Relaxed structures: HfZrRe2Si2

In HfZrRe2Si2, every Re atom was replaced by Mn, Fe or W. Each began in the structure of HfZrRe2Si2, and the atoms and the lattice relaxed within its symmetry.

HfZrFe2Si2 (P-62m), held on the lattice of HfZrRe2Si2, spin-polarized, relaxed in PBE (VASP):
{"group": "P-62m", "cell": {"a": 6.98, "c": 6.836}, "sites": [["Fe", "6i", 0, 0.7482, 0.2459], ["Hf", "3f", 0, 0.3993, 0], ["Si", "1a", 0, 0, 0], ["Si", "1b", 0, 0, 0.5], ["Si", "4h", "1/3", "2/3", 0.2478], ["Zr", "3g", 0, 0.4018, 0.5]]}
